Monoclinic Pr2Mn17C2 from first principles

The starting structure is Materials Project mp-1220018.

Method
VASP relaxed the atoms and the lattice in PBE, with PBE PAW potentials (C, Mn_pv, Pr_3), a 520 eV cutoff, Gaussian smearing of 0.1 eV and 4×4×4 k-points along the computed cell's own vectors. The spins are collinear and spin–orbit coupling is left out, so no moment has an orbital part. An atom's moment is the part within a sphere round it, so the atoms' moments needn't add up to the cell's. In a test, such moments on V to Ni lay typically 0.2 to 0.4 μB from measured ordered moments.

Computing times, on virtual CPUs of a shared server
Method | k-points | Work | Runs | Total CPU time
PBE (VASP) | 4×4×4 | 1 cell of 21 atoms, relaxed | 3 | 15 h
A total includes any relaxation, mostly from another method's geometry, and further runs for band edges, spin states, other properties or references, whose cells and meshes can differ.

The 4f electrons of Pr are frozen in the core, as in Pr³⁺, so no computed moment includes theirs. By Hund's rules the free ion has 3.2 μB, from spin and orbit together, and a crystal's field can lower that. The PBE formation energy is against the pure elements, each relaxed by the same method, and has no fitted corrections. In a test on known compounds, such values lay typically 0.05 eV per atom from measured enthalpies, and over 0.18 in one case of ten. It doesn't show whether the crystal is stable against other compounds.

Results
Net spin moment of the 21-atom cell, without the 4f electrons of Pr: PBE gives 5.12 μB
Formation energy: PBE gives 0.002 eV/atom
Volume: PBE gives 12.83 Å³ per atom

In PBE the state given has antiparallel spins that don't cancel, and no gap or one of under 0.1 eV. Its spins started with sizes of 4 μB on Mn. The crystal was relaxed from a start with parallel spins. No other order was tried, so the true one is left open. The relaxation kept the symmetry of the atoms and their starting spins. Any distortions of under 0.02 Å were then averaged out.

Structure
The crystal is monoclinic, C2/m (No. 12), with a = 9.626 Å, b = 8.740 Å, c = 6.472 Å, β = 98.3°. These and the sites are of the conventional cell, and the computed one has 21 atoms.

Element | Site | Position | Spin moment in PBE, without the 4f electrons of Pr (μB)
C | 4f | 1/4, 1/4, 1/2 | −0.08
Mn | 4g | 0, 0.2654, 0 | −1.81
Mn | 8j | 0.1453, 0.1373, 0.2809 | 0.43
Mn | 2c | 0, 0, 1/2 | −1.56
Mn | 4e | 1/4, 1/4, 0 | −0.02
Mn | 8j | 0.1015, 0.2332, 0.6628 | 1.76
Mn | 4i | 0.3439, 0, 0.1285 | 2.70
Mn | 4i | 0.9050, 0, 0.0936 | −1.75
Pr | 4i | 0.6414, 0, 0.3421 | −0.06